MoPt3Se5Te3 (P3m1)

This crystal was derived from HfPt3Se5Te3 (P3m1; itself made from PtSe2 by substitution) by replacing Hf by Mo.

Method
We optimised the atoms and lattice with plane-wave r2SCAN+rVV10 in VASP, keeping the symmetry. For comparison we relaxed it with rev-vdW-DF2 (VASP).

Computing times, on virtual CPUs of a shared Intel Xeon server
Method | k-points | One run
r2SCAN+rVV10 (VASP) | 9×9×2 | 3.6 min on 12 CPUs
rev-vdW-DF2 (VASP) | 9×9×2 | 2.5 min on 8 CPUs
SCAN+rVV10 (VASP) | 9×9×2 | 7 min on 2 CPUs
LAK (VASP) | 9×9×2 | 38 min on 2 CPUs
HSE06 (VASP) | 5×5×1 | 5.7 min on 16 CPUs
HSEsol (VASP) | 5×5×1 | 6.3 min on 16 CPUs
One run is the wall time to compute the 12-atom cell from scratch, at fixed geometry with those k-points, plus any analysis of its bands, orbitals and charges, which differs between methods.

A machine-learned potential finds that this structure, once disturbed, distorts and gains at least 44 meV per atom.

Structure
The crystal is trigonal (P3m1). Its primitive cell in POSCAR format:
MoPt3Se5Te3
1.0
3.7406 0 0
-1.8703 3.2395 0
0 0 22.9038
Se Te Mo Pt
5 3 1 3
Direct
0.3333 0.6667 0.05
0.6667 0.3333 0.4557
0.6667 0.3333 0.68
0.3333 0.6667 0.569
0.6667 0.3333 0.9364
0.6667 0.3333 0.1785
0.3333 0.6667 0.3289
0.3333 0.6667 0.8036
0 0 0.2537
0 0 0.9932
0 0 0.5125
0 0 0.7385

Properties
Property | r2SCAN+rVV10 | rev-vdW-DF2
Formation energy (eV/atom) | −0.333 | −0.273
Volume per atom (Å³) | 23.13 | 22.43

It has no band gap in r2SCAN+rVV10.